Crystal record: CdMnZnSe3 (Imm2)

This crystal was derived from CdMnZnTe3 (Imm2) by replacing Te by Se.

Structure relaxed by PBEsol in the program VASP. Also run on that structure: r2SCAN (GPAW). Relaxed separately: the machine-learned potential PET-OMat-S.

Computing times, on virtual CPUs of a shared server
Method | k-points | One run
PBEsol (VASP) | 6×6×6 | not given
r2SCAN (GPAW) | 6×6×6 | 21 min on 8 CPUs
PET-OMat-S | n/a | under 1 s on 1 CPU
One run is the wall time to compute the 6-atom cell from scratch, at fixed geometry with those k-points, plus any analysis of its bands, orbitals and charges, which differs between methods.

The formation energy's elemental references include antiferromagnetic fcc Mn. Bulk CdMnZnSe3 was computed with parallel spins. At its relaxed geometry under PBEsol, one antiparallel start ends about 145 meV per magnetic atom lower, so the moment, gap and stability given are not the ground state's.

The crystal is orthorhombic, Imm2 (No. 44), with a = 4.121 Å, b = 4.129 Å, c = 17.591 Å. Its sites are Mn 2a (0, 0, 0.3286); Zn 2a (0, 0, 0.6700); Cd 2a (0, 0, 0.0017); Se 2b (1/2, 0, 0.2472), 2b (0, 1/2, 0.4088), 2b (0, 1/2, 0.0936). Mn has 4 Se at 2.50 to 2.51 Å; Zn has 4 Se at 2.46 to 2.47 Å; Cd has 4 Se at 2.62 to 2.63 Å.

At 0 K, PET-OMat-S finds no imaginary vibration in a supercell of 24 atoms.

Property | PBEsol | PET-OMat-S | r2SCAN
Band gap (eV) | 0.23 | n/a | 0.87
Formation energy (eV/atom) | −0.474 | −0.575 | n/a
Spin moment per atom (μB) | 0.83 | n/a | 0.83
Volume per atom (Å³) | 24.94 | 26.29 | n/a
Bulk modulus (GPa) | n/a | 49 | n/a

The PBEsol gap is so narrow that the bands may be crossed or inverted.